Relaxed structures from a DFT study of vanadium (V, which isn't a vacancy) on Mg's site in MgO (Fm-3m)

They can include metastable forms and reference structures, such as a clean host or a free molecule. Learned potentials proposed many of the starting structures, and made any amorphous part.

A periodic cell (Mg38O39V, charge +3), relaxed in r2SCAN:
78
Lattice="-6.306 4.204 6.306 -6.306 -6.306 4.204 6.306 4.204 6.306" pbc="T T T"
O 0.002 -0.002 1.907
O -2.084 -2.085 2.078
Mg -2.146 -0.001 2.141
Mg -4.157 -4.161 4.198
O -4.219 -2.109 4.199
Mg -2.103 -2.102 4.197
Mg -4.201 0.002 4.202
O -2.085 -0.002 4.193
O -4.218 2.119 4.217
Mg -2.098 2.099 4.203
O 0.001 2.075 4.194
Mg 2.1 2.1 4.203
Mg 0.001 0.002 4.27
Mg -6.305 -4.167 6.346
O -4.22 -4.226 6.282
O -6.305 -2.127 6.282
Mg -4.201 -2.106 6.298
O -2.086 -2.104 6.308
Mg -6.305 -0.063 6.305
O -4.219 0.004 6.302
Mg -2.104 -0.005 6.305
O 0.001 -0.021 6.327
Mg -4.158 2.056 6.302
O -2.107 2.114 6.307
Mg 0.001 2.101 6.306
O 2.11 2.114 6.307
O -6.304 2.289 6.301
V -6.302 4.203 6.303
O -4.391 4.201 6.301
O 0.001 4.202 6.302
O 4.397 4.201 6.301
O -8.414 -2.109 8.416
Mg -6.306 -2.107 8.404
O -4.196 -2.109 8.418
Mg -2.146 -2.105 8.361
Mg -8.404 -0.005 8.403
O -6.305 0.005 8.379
Mg -4.205 -0.006 8.403
O -2.084 -0.021 8.423
Mg 0.001 0.041 8.367
Mg -6.305 2.056 8.441
O -4.22 2.119 8.385
Mg -2.099 2.104 8.404
O 0.001 2.094 8.428
Mg 2.1 2.104 8.404
Mg -4.157 4.202 8.448
O -2.108 4.207 8.389
Mg 0.001 4.206 8.402
O 2.11 4.207 8.389
Mg -8.341 -2.104 10.505
Mg -4.271 -2.104 10.505
O 0.002 -0.193 10.505
O -8.414 -0.016 10.5
Mg -6.306 -0.003 10.502
O -4.196 -0.016 10.5
Mg -2.147 0.042 10.504
O -6.305 2.119 10.482
Mg -4.201 2.103 10.503
O -2.085 2.095 10.505
Mg 0.001 2.169 10.502
O -4.22 4.202 10.5
Mg -2.104 4.205 10.508
O 0.001 4.228 10.524
O -2.086 6.323 10.524
Mg 0.001 6.268 10.463
Mg -6.305 2.095 12.546
Mg -8.405 -0.002 12.604
O -6.305 0.022 12.614
Mg -4.205 -0.002 12.604
O -2.084 -0.022 12.587
O -4.218 2.1 12.613
Mg -2.103 2.098 12.604
Mg -4.2 4.2 12.611
O -2.086 4.208 12.607
Mg -2.146 6.261 12.608
Mg -4.158 2.099 14.666
O -4.219 4.183 14.729
O -6.304 2.098 14.898

A periodic cell (Mg38O39V, charge +1, atomic moments summing to 1.9 μB), relaxed in r2SCAN:
78
Lattice="-6.306 4.204 6.306 -6.306 -6.306 4.204 6.306 4.204 6.306" pbc="T T T"
O 0.002 -0.002 2.029
O -2.097 -2.097 2.093
Mg -2.126 -0.004 2.122
Mg -4.193 -4.178 4.2
O -4.205 -2.098 4.2
Mg -2.101 -2.104 4.198
Mg -4.203 0.002 4.201
O -2.092 -0.002 4.197
Mg 0.002 -0.003 4.222
O -4.206 2.109 4.202
Mg -2.1 2.1 4.2
O 0.001 2.088 4.193
Mg 2.103 2.101 4.2
Mg -6.306 -4.183 6.309
O -4.207 -4.216 6.298
O -6.305 -2.114 6.3
Mg -4.205 -2.108 6.301
O -2.093 -2.103 6.303
Mg -6.305 -0.035 6.304
O -4.204 -0.008 6.301
Mg -2.101 -0.001 6.302
O 0.001 -0.007 6.314
O -6.305 2.09 6.301
Mg -4.195 2.073 6.301
O -2.108 2.107 6.301
Mg 0.001 2.103 6.301
O 2.111 2.108 6.303
Mg -2.08 4.202 6.303
O -8.41 -2.106 8.413
Mg -6.304 -2.107 8.405
O -4.199 -2.105 8.412
Mg -2.126 -2.102 8.378
Mg -8.406 -0.002 8.403
O -6.307 -0.007 8.402
Mg -4.206 -0.001 8.402
O -2.099 -0.008 8.407
Mg 0 0.026 8.397
Mg -6.304 2.073 8.409
O -4.206 2.107 8.398
Mg -2.099 2.101 8.404
O 0.001 2.106 8.409
Mg 2.102 2.099 8.405
Mg -4.176 4.2 8.43
O -2.104 4.205 8.398
Mg 0.002 4.205 8.402
O 2.107 4.203 8.396
O -10.577 -2.103 10.506
O -6.306 -2.103 10.505
Mg -4.227 -2.103 10.506
O -2.035 -2.105 10.504
O -8.413 -0.008 10.506
Mg -6.304 -0.002 10.509
O -4.195 -0.009 10.503
Mg -2.108 0.026 10.505
O 0.002 0.004 10.505
O -6.306 2.107 10.49
Mg -4.205 2.099 10.504
O -2.1 2.108 10.506
Mg 0.001 2.132 10.505
O -4.211 4.203 10.505
Mg -2.1 4.208 10.508
O 0.001 4.21 10.508
O -2.097 6.315 10.509
Mg 0.002 6.281 10.499
Mg -8.408 -0.001 12.607
O -6.306 0.009 12.617
Mg -4.204 -0.002 12.605
O -2.098 -0.013 12.604
Mg -6.305 2.101 12.583
O -4.211 2.101 12.609
Mg -2.1 2.095 12.607
Mg -4.203 4.203 12.61
O -2.1 4.196 12.608
Mg -2.109 6.276 12.607
V -0.001 8.404 12.605
Mg -4.176 2.101 14.685
O -4.207 4.194 14.715
O -6.304 2.101 14.771

A periodic cell (Mg38O39V, charge -1), relaxed in r2SCAN:
78
Lattice="-6.306 4.204 6.306 -6.306 -6.306 4.204 6.306 4.204 6.306" pbc="T T T"
O -2.104 -2.104 2.094
Mg -2.084 0.007 2.076
O 0.008 -0.024 2.215
Mg -4.219 -4.225 4.207
O -4.197 -2.094 4.198
Mg -2.103 -2.098 4.193
Mg -4.203 0.007 4.203
O -2.109 0.002 4.206
Mg 0.002 0.001 4.217
O -4.2 2.1 4.196
Mg -2.098 2.1 4.201
O 0.001 2.108 4.204
Mg 2.101 2.1 4.196
Mg -6.306 -4.24 6.264
O -4.201 -4.205 6.302
O -6.304 -2.099 6.299
Mg -4.202 -2.109 6.3
O -2.109 -2.106 6.29
Mg -6.305 -0.018 6.309
O -4.198 -0.011 6.302
Mg -2.108 -0.004 6.304
O -0.001 0.006 6.291
O -6.3 1.983 6.33
Mg -4.223 2.124 6.305
O -2.088 2.091 6.302
Mg 0.001 2.095 6.303
O 2.092 2.088 6.3
O -4.076 4.199 6.309
Mg 2.08 4.201 6.302
O -8.395 -2.107 8.394
Mg -6.304 -2.111 8.392
O -4.214 -2.106 8.394
Mg -2.082 -2.102 8.424
Mg -8.406 -0.005 8.405
O -6.302 -0.015 8.418
Mg -4.199 -0.004 8.402
O -2.107 0.003 8.399
Mg -0.01 -0.011 8.41
Mg -6.294 2.11 8.397
O -4.198 2.095 8.408
Mg -2.106 2.103 8.405
O -0.002 2.113 8.39
Mg 2.102 2.104 8.403
Mg -4.221 4.2 8.383
O -2.088 4.205 8.414
Mg 0.001 4.209 8.415
O 2.092 4.206 8.413
Mg -8.385 -2.103 10.505
O -6.306 -2.104 10.506
O -2.229 -2.101 10.498
O -8.395 0.01 10.507
Mg -6.303 0.003 10.504
O -4.214 0.007 10.505
Mg -2.079 -0.026 10.502
O -0.003 0.115 10.477
O -6.304 2.092 10.516
Mg -4.197 2.102 10.503
O -2.107 2.109 10.505
Mg 0 2.116 10.498
O -4.194 4.205 10.517
Mg -2.102 4.207 10.508
O 0.001 4.197 10.508
O -2.103 6.304 10.506
Mg 0.002 6.338 10.543
Mg -8.405 -0.001 12.612
O -6.305 -0.009 12.603
Mg -4.206 -0.001 12.606
O -2.104 -0.003 12.611
Mg -6.305 2.097 12.59
O -4.195 2.096 12.601
Mg -2.1 2.091 12.604
Mg -4.201 4.196 12.614
O -2.108 4.191 12.61
Mg -2.083 6.323 12.6
O -6.311 2.122 14.592
Mg -4.219 2.091 14.731
O -4.201 4.202 14.713
V -6.305 2.1 16.812

A periodic cell (Mg38O39V, charge -1, atomic moments summing to 3.2 μB), relaxed in r2SCAN:
78
Lattice="-6.306 4.204 6.306 -6.306 -6.306 4.204 6.306 4.204 6.306" pbc="T T T"
O -2.1 -2.103 2.095
Mg -2.105 -0.002 2.1
O 0.001 -0.003 2.149
Mg -4.199 -4.204 4.2
O -4.201 -2.101 4.199
Mg -2.101 -2.102 4.198
Mg -4.202 0 4.201
O -2.103 -0.001 4.203
Mg 0.002 0 4.216
O -4.205 2.102 4.2
Mg -2.101 2.099 4.201
O 0 2.102 4.205
Mg 2.101 2.1 4.202
Mg -6.304 -4.207 6.306
O -4.202 -4.208 6.301
O -6.306 -2.107 6.302
Mg -4.204 -2.105 6.3
O -2.104 -2.104 6.298
Mg -6.305 -0.017 6.302
O -4.203 -0.005 6.302
Mg -2.102 -0.003 6.303
O 0.001 -0.001 6.303
O -6.305 2.054 6.3
Mg -4.199 2.098 6.301
O -2.097 2.098 6.303
Mg 0.001 2.099 6.305
O 2.099 2.097 6.303
O -8.402 -2.105 8.401
Mg -6.305 -2.106 8.402
O -4.207 -2.105 8.4
Mg -2.104 -2.104 8.401
Mg -8.405 -0.004 8.403
O -6.305 -0.005 8.403
Mg -4.204 -0.003 8.403
O -2.1 -0.003 8.405
Mg 0.001 0 8.402
Mg -6.305 2.098 8.404
O -4.204 2.101 8.402
Mg -2.1 2.101 8.404
O 0.001 2.104 8.405
Mg 2.102 2.102 8.404
Mg -4.2 4.202 8.406
O -2.097 4.203 8.407
Mg 0.001 4.205 8.405
O 2.098 4.204 8.406
O -10.457 -2.104 10.505
Mg -8.391 -2.103 10.506
O -6.305 -2.104 10.506
Mg -4.219 -2.104 10.505
O -2.153 -2.104 10.505
O -8.403 0.001 10.504
Mg -6.305 0 10.503
O -4.207 0.001 10.504
Mg -2.105 0 10.506
O 0.001 0.044 10.507
O -6.304 2.099 10.504
Mg -4.202 2.101 10.504
O -2.101 2.103 10.505
Mg 0.002 2.115 10.505
O -4.2 4.203 10.51
Mg -2.1 4.204 10.507
O 0.002 4.205 10.506
O -2.101 6.306 10.506
Mg 0 6.305 10.501
Mg -8.405 -0.002 12.606
O -6.304 -0.004 12.603
Mg -4.203 -0.001 12.606
O -2.099 -0.004 12.607
Mg -6.306 2.099 12.591
O -4.201 2.1 12.604
Mg -2.101 2.099 12.607
Mg -4.203 4.201 12.61
O -2.102 4.199 12.608
Mg -2.105 6.302 12.607
O -6.305 2.101 14.657
Mg -4.199 2.101 14.707
O -4.203 4.202 14.712
V -6.305 2.1 16.811

A periodic cell (Mg38O39V, atomic moments summing to 2.7 μB), relaxed in r2SCAN:
78
Lattice="-6.306 4.204 6.306 -6.306 -6.306 4.204 6.306 4.204 6.306" pbc="T T T"
O -2.1 -2.103 2.095
Mg -2.104 -0.002 2.101
O 0.001 -0.002 2.145
Mg -4.199 -4.203 4.2
O -4.201 -2.102 4.198
Mg -2.101 -2.102 4.199
Mg -4.202 -0.001 4.201
O -2.102 0 4.202
Mg 0.002 -0.001 4.216
O -4.204 2.102 4.2
Mg -2.1 2.099 4.201
O 0.001 2.102 4.204
Mg 2.102 2.1 4.202
Mg -6.305 -4.205 6.306
O -4.204 -4.208 6.301
O -6.305 -2.106 6.302
Mg -4.203 -2.104 6.3
O -2.103 -2.106 6.299
Mg -6.305 -0.018 6.303
O -4.201 -0.004 6.303
Mg -2.101 -0.004 6.302
O 0.001 0 6.304
O -6.305 2.052 6.3
Mg -4.199 2.097 6.301
O -2.097 2.098 6.303
Mg 0.002 2.099 6.304
O 2.101 2.098 6.304
Mg 2.087 4.202 6.302
O -8.403 -2.106 8.401
Mg -6.304 -2.106 8.403
O -4.205 -2.106 8.402
Mg -2.104 -2.104 8.4
Mg -8.406 -0.004 8.403
O -6.305 -0.006 8.405
Mg -4.204 -0.003 8.402
O -2.1 -0.003 8.406
Mg 0.001 0.002 8.403
Mg -6.305 2.097 8.404
O -4.204 2.101 8.401
Mg -2.1 2.102 8.404
O 0.001 2.104 8.403
Mg 2.102 2.103 8.404
Mg -4.2 4.202 8.407
O -2.098 4.204 8.406
Mg 0.001 4.205 8.405
O 2.1 4.204 8.406
O -10.462 -2.104 10.506
Mg -8.392 -2.104 10.506
O -6.306 -2.104 10.506
O -2.15 -2.104 10.505
O -8.404 0 10.503
Mg -6.305 0 10.504
O -4.206 0 10.503
Mg -2.104 0.001 10.506
O 0.001 0.046 10.507
O -6.305 2.099 10.502
Mg -4.203 2.102 10.505
O -2.103 2.102 10.504
Mg 0.001 2.116 10.505
O -4.2 4.204 10.508
Mg -2.101 4.203 10.507
O 0.002 4.204 10.505
O -2.1 6.306 10.506
Mg 0.001 6.303 10.502
Mg -8.406 -0.002 12.605
O -6.305 -0.003 12.604
Mg -4.204 -0.001 12.605
O -2.1 -0.004 12.606
Mg -6.305 2.1 12.591
O -4.201 2.099 12.605
Mg -2.102 2.099 12.606
Mg -4.203 4.2 12.608
O -2.103 4.2 12.609
Mg -2.104 6.301 12.607
O -6.305 2.101 14.661
Mg -4.199 2.101 14.707
O -4.204 4.202 14.712
V -6.305 2.1 16.811

A periodic cell (Mg38O39V, charge +2, atomic moments summing to 0.9 μB), relaxed in r2SCAN:
78
Lattice="-6.306 4.204 6.306 -6.306 -6.306 4.204 6.306 4.204 6.306" pbc="T T T"
O 0.001 -0.002 1.911
O -2.089 -2.091 2.086
Mg -2.147 -0.002 2.119
Mg -4.175 -4.181 4.201
O -4.211 -2.107 4.201
Mg -2.105 -2.104 4.195
Mg -4.2 -0.002 4.202
O -2.081 -0.004 4.188
O -4.213 2.112 4.206
Mg -2.099 2.097 4.201
O 0.002 2.075 4.188
Mg 2.103 2.097 4.201
Mg 0.001 0 4.254
Mg -6.306 -4.167 6.323
O -4.214 -4.218 6.295
O -6.304 -2.117 6.289
Mg -4.198 -2.104 6.299
O -2.08 -2.102 6.313
Mg -6.305 -0.04 6.304
O -4.211 0.001 6.3
Mg -2.104 -0.002 6.306
O 0.002 -0.022 6.327
Mg -4.176 2.075 6.3
O -2.103 2.107 6.305
Mg 0.001 2.103 6.303
O 2.104 2.108 6.304
O -6.306 2.2 6.3
O -4.3 4.202 6.302
Mg -2.064 4.202 6.301
O 0.001 4.202 6.302
O -8.408 -2.108 8.413
Mg -6.305 -2.106 8.405
O -4.202 -2.108 8.413
Mg -2.146 -2.104 8.382
Mg -8.406 -0.003 8.402
O -6.305 -0.002 8.388
Mg -4.204 -0.003 8.402
O -2.089 -0.014 8.415
Mg 0.001 0.045 8.385
Mg -6.304 2.054 8.422
O -4.214 2.113 8.392
Mg -2.1 2.101 8.405
O 0.002 2.1 8.419
Mg 2.103 2.101 8.405
Mg -4.157 4.202 8.425
O -2.102 4.206 8.394
Mg 0.001 4.204 8.402
O 2.104 4.206 8.395
Mg -4.24 -2.103 10.506
O -2.004 -2.104 10.506
O 0.002 -0.1 10.507
O -8.408 -0.009 10.503
Mg -6.304 -0.006 10.503
O -4.201 -0.009 10.503
Mg -2.128 0.023 10.508
O -6.306 2.12 10.48
Mg -4.2 2.1 10.501
O -2.094 2.097 10.507
Mg 0 2.139 10.504
O -4.224 4.2 10.493
Mg -2.105 4.202 10.508
O 0.001 4.216 10.518
O -2.09 6.316 10.513
Mg 0.002 6.266 10.484
Mg -8.407 0.002 12.607
O -6.306 0.023 12.619
Mg -4.205 0.002 12.606
O -2.092 -0.014 12.601
Mg -6.304 2.097 12.553
O -4.223 2.103 12.619
Mg -2.104 2.1 12.605
Mg -4.199 4.203 12.612
O -2.093 4.205 12.606
Mg -2.128 6.279 12.606
Mg -4.157 2.1 14.688
O -4.215 4.19 14.721
O -6.305 2.1 14.897
V -6.305 2.101 16.812

A periodic cell (Mg79O80V, charge +3), relaxed in r2SCAN:
160
Lattice="-4.204 8.408 8.408 -8.408 8.408 -4.204 -4.204 -8.408 8.408" pbc="T T T"
O -8.406 8.408 -2.293
O -4.204 4.204 -2.102
Mg -8.408 6.255 -2.052
O -6.331 6.329 -2.127
V 0.001 0 0
O -4.192 2.081 0.001
Mg -2.151 2.154 0
Mg -8.409 4.195 0.01
O -6.311 4.207 -0.005
Mg -4.214 4.214 -0.001
Mg -10.511 6.303 0.012
O -8.407 6.327 -0.012
Mg -6.302 6.301 0.01
O -10.482 8.408 -0.012
Mg -10.511 10.514 0.012
Mg -8.408 8.408 0.092
Mg -6.306 0 2.102
O -4.186 0 2.077
O -10.535 2.08 2.127
Mg -8.398 2.108 2.098
O -6.306 2.1 2.102
Mg -4.213 2.108 2.106
O -2.076 2.08 2.077
Mg -10.505 4.217 2.1
O -8.413 4.202 2.108
Mg -6.306 4.204 2.102
O -4.198 4.202 2.096
O -10.506 6.307 2.105
Mg -8.407 6.303 2.116
O -6.306 6.309 2.102
Mg -10.51 8.408 2.119
O -8.401 8.408 2.124
Mg -6.306 8.408 2.102
O -10.506 10.51 2.105
Mg -8.407 10.514 2.116
Mg -10.505 12.6 2.101
Mg -2.148 0 2.152
O -2.102 -4.204 4.204
Mg -6.291 -2.105 4.204
O -4.19 -2.1 4.199
O -10.701 0 4.202
Mg -8.316 0 4.204
O -6.284 0 4.198
Mg -4.202 0 4.213
O -8.419 2.081 4.203
Mg -6.291 2.106 4.204
O -4.19 2.101 4.199
Mg -10.46 2.154 4.204
O -10.531 4.193 4.207
Mg -8.398 4.214 4.206
O -6.3 4.207 4.209
Mg -4.202 4.195 4.194
O -2.102 4.204 4.204
Mg -10.508 6.319 4.208
O -8.403 6.308 4.218
Mg -6.309 6.301 4.195
O -4.205 6.327 4.216
O -10.504 8.408 4.216
Mg -8.416 8.408 4.205
O -6.281 8.408 4.222
Mg -10.508 10.497 4.208
O -8.403 10.509 4.218
O -10.531 12.624 4.207
Mg -6.307 -4.191 6.301
O -4.201 -4.215 6.328
Mg -8.396 -2.105 6.307
O -6.303 -2.101 6.302
Mg -4.2 -2.089 6.304
O -8.42 0 6.278
Mg -6.288 0 6.307
O -4.192 0 6.301
O -10.535 2.08 6.281
Mg -8.396 2.106 6.307
O -6.303 2.102 6.302
Mg -4.2 2.089 6.304
O -12.614 4.193 6.285
Mg -10.508 4.217 6.311
O -8.408 4.204 6.306
Mg -6.307 4.192 6.301
O -4.201 4.216 6.328
Mg -12.615 6.319 6.308
O -10.512 6.307 6.31
Mg -8.419 6.303 6.305
O -6.281 6.329 6.331
Mg -4.203 6.255 6.257
O -12.623 8.408 6.311
Mg -10.527 8.408 6.306
O -8.396 8.408 6.334
Mg -6.356 8.408 6.26
Mg -12.615 10.497 6.308
O -10.512 10.51 6.31
Mg -8.419 10.514 6.305
O -12.614 12.624 6.285
Mg -10.508 12.6 6.311
Mg -10.459 0 6.352
Mg -12.612 2.154 6.356
O -4.204 -6.496 8.408
O -6.284 -4.215 8.406
Mg -4.204 -4.11 8.408
O -8.413 -2.1 8.395
Mg -6.308 -2.089 8.405
O -4.204 -2.085 8.408
O -10.534 0 8.39
Mg -8.399 0 8.407
O -6.311 0 8.397
Mg -4.204 0 8.408
O -12.611 2.081 8.397
Mg -10.506 2.108 8.418
O -8.413 2.101 8.395
Mg -6.307 2.089 8.405
O -4.204 2.086 8.408
Mg -4.204 4.111 8.408
Mg -12.613 4.214 8.418
O -10.515 4.202 8.403
Mg -8.418 4.195 8.407
O -6.284 4.216 8.406
O -12.625 6.308 8.413
Mg -10.524 6.303 8.408
O -8.396 6.327 8.409
Mg -6.355 6.255 8.408
O -4.204 6.496 8.408
Mg -12.613 8.408 8.399
O -10.531 8.408 8.414
Mg -8.499 8.408 8.408
O -6.115 8.408 8.41
O -12.625 10.509 8.413
Mg -10.524 10.514 8.408
Mg -6.31 -4.191 10.512
Mg -8.408 -2.105 10.496
O -6.31 -2.101 10.508
O -8.414 0 10.488
Mg -6.305 0 10.493
O -10.51 2.1 10.51
Mg -8.408 2.106 10.496
O -6.31 2.102 10.508
O -12.617 4.207 10.516
Mg -10.51 4.204 10.51
O -8.402 4.207 10.504
Mg -6.31 4.192 10.512
O -14.739 6.329 10.535
Mg -12.602 6.301 10.506
O -10.51 6.309 10.51
Mg -8.417 6.301 10.514
O -6.28 6.329 10.485
Mg -14.668 8.408 10.46
O -12.63 8.408 10.535
Mg -8.408 0 12.521
Mg -6.305 -2.105 12.6
O -6.333 0 12.624
Mg -10.514 2.108 12.602
O -8.409 2.081 12.624
Mg -6.305 2.106 12.601
Mg -12.602 4.195 12.614
O -10.504 4.202 12.617
Mg -8.406 4.213 12.602
Mg -14.664 6.255 12.612
O -12.623 6.327 12.611
O -10.485 2.08 14.74
Mg -8.408 2.154 14.665
O -8.409 0 14.905

A periodic cell (Mg79O80V, charge +1, atomic moments summing to 1.9 μB), relaxed in r2SCAN:
160
Lattice="-4.204 8.408 8.408 -8.408 8.408 -4.204 -4.204 -8.408 8.408" pbc="T T T"
O -8.407 8.408 -2.173
O -4.204 4.203 -2.102
Mg -8.408 6.277 -2.093
O -6.312 6.312 -2.11
O -4.196 2.093 0.001
Mg -2.112 2.13 0
Mg -8.408 4.199 0.002
O -6.306 4.203 -0.001
Mg -4.206 4.208 0
Mg -10.509 6.302 0.002
O -8.406 6.314 -0.009
Mg -6.304 6.302 0.002
O -10.498 8.407 -0.007
Mg -8.408 8.408 0.025
Mg -10.509 10.512 0.002
Mg -6.306 -0.001 2.102
O -4.195 -0.001 2.091
Mg -2.125 -0.001 2.127
O -10.517 2.095 2.108
Mg -8.406 2.105 2.1
O -6.306 2.1 2.102
Mg -4.206 2.105 2.103
O -2.095 2.095 2.096
Mg -10.508 4.21 2.1
O -8.409 4.204 2.102
Mg -6.306 4.203 2.102
O -4.203 4.204 2.101
O -10.507 6.308 2.101
Mg -8.407 6.305 2.105
O -6.306 6.307 2.102
Mg -10.509 8.407 2.107
O -8.404 8.407 2.106
Mg -6.306 8.407 2.102
O -10.507 10.507 2.101
Mg -8.407 10.51 2.105
Mg -10.508 12.604 2.1
O -2.102 -4.205 4.204
Mg -6.303 -2.103 4.203
O -4.2 -2.1 4.201
O -10.58 -0.001 4.203
Mg -8.383 -0.001 4.203
O -6.301 -0.001 4.2
Mg -4.205 -0.001 4.207
Mg -10.5 2.13 4.203
O -8.416 2.093 4.202
Mg -6.303 2.102 4.203
O -4.2 2.099 4.201
O -10.513 4.206 4.204
Mg -8.405 4.208 4.203
O -6.306 4.203 4.205
Mg -4.204 4.199 4.201
O -2.102 4.204 4.204
Mg -10.509 6.31 4.205
O -8.405 6.308 4.208
Mg -6.308 6.302 4.202
O -4.206 6.314 4.212
O -10.507 8.407 4.208
Mg -8.411 8.407 4.203
O -6.296 8.407 4.213
Mg -10.509 10.505 4.205
O -8.405 10.507 4.208
O -10.513 12.609 4.204
Mg -6.307 -4.198 6.304
O -4.203 -4.202 6.308
Mg -8.405 -2.106 6.305
O -6.306 -2.101 6.303
Mg -4.202 -2.098 6.305
Mg -10.485 -0.001 6.329
O -8.415 -0.001 6.293
Mg -6.301 -0.001 6.305
O -4.199 -0.001 6.303
Mg -12.612 2.13 6.315
O -10.516 2.095 6.299
Mg -8.405 2.104 6.305
O -6.306 2.099 6.303
Mg -4.203 2.096 6.305
O -12.612 4.206 6.303
Mg -10.508 4.21 6.308
O -8.408 4.203 6.306
Mg -6.307 4.196 6.304
O -4.203 4.201 6.308
Mg -12.613 6.31 6.307
O -10.51 6.308 6.308
Mg -8.411 6.302 6.306
O -6.3 6.312 6.313
Mg -4.204 6.277 6.296
O -12.617 8.408 6.308
Mg -10.515 8.407 6.307
O -8.401 8.407 6.318
Mg -6.331 8.407 6.282
Mg -12.613 10.505 6.307
O -10.51 10.507 6.308
Mg -8.411 10.512 6.306
O -12.613 12.609 6.303
Mg -10.508 12.605 6.308
O -4.204 -6.311 8.408
O -6.303 -4.202 8.407
Mg -4.204 -4.179 8.408
O -8.411 -2.1 8.404
Mg -6.307 -2.098 8.406
O -4.204 -2.097 8.408
O -10.52 -0.001 8.399
Mg -8.405 -0.001 8.408
O -6.309 -0.001 8.403
Mg -4.204 -0.001 8.408
O -12.61 2.093 8.4
Mg -10.508 2.105 8.409
O -8.411 2.099 8.403
Mg -6.307 2.097 8.406
O -4.204 2.096 8.408
Mg -12.612 4.208 8.41
O -10.51 4.204 8.407
Mg -8.41 4.199 8.408
O -6.303 4.201 8.407
Mg -4.204 4.177 8.408
O -12.616 6.308 8.41
Mg -10.513 6.305 8.408
O -8.4 6.314 8.409
Mg -6.316 6.277 8.408
O -4.204 6.309 8.408
Mg -12.611 8.408 8.404
O -10.515 8.407 8.411
Mg -8.433 8.408 8.408
O -6.236 8.407 8.409
V -4.204 8.406 8.408
O -12.616 10.507 8.41
Mg -10.513 10.51 8.408
Mg -6.308 -4.198 10.511
Mg -8.409 -2.103 10.507
O -6.309 -2.1 10.51
O -8.411 -0.001 10.505
Mg -6.307 -0.001 10.505
O -10.51 2.1 10.51
Mg -8.409 2.102 10.506
O -6.309 2.099 10.51
O -12.613 4.203 10.51
Mg -10.51 4.203 10.51
O -8.407 4.203 10.509
Mg -6.308 4.196 10.511
O -14.721 6.312 10.516
Mg -12.61 6.302 10.508
O -10.51 6.307 10.51
Mg -8.41 6.302 10.511
O -6.299 6.312 10.504
Mg -14.691 8.407 10.484
O -12.621 8.407 10.52
Mg -6.306 -2.106 12.609
Mg -8.409 -0.001 12.587
O -6.319 -0.001 12.619
Mg -10.512 2.105 12.61
O -8.41 2.093 12.62
Mg -6.306 2.104 12.609
Mg -12.61 4.199 12.611
O -10.51 4.204 12.613
Mg -8.408 4.208 12.609
Mg -14.704 6.277 12.611
O -12.62 6.314 12.61
O -10.504 2.095 14.721
Mg -8.408 2.13 14.704
O -8.409 -0.001 14.784
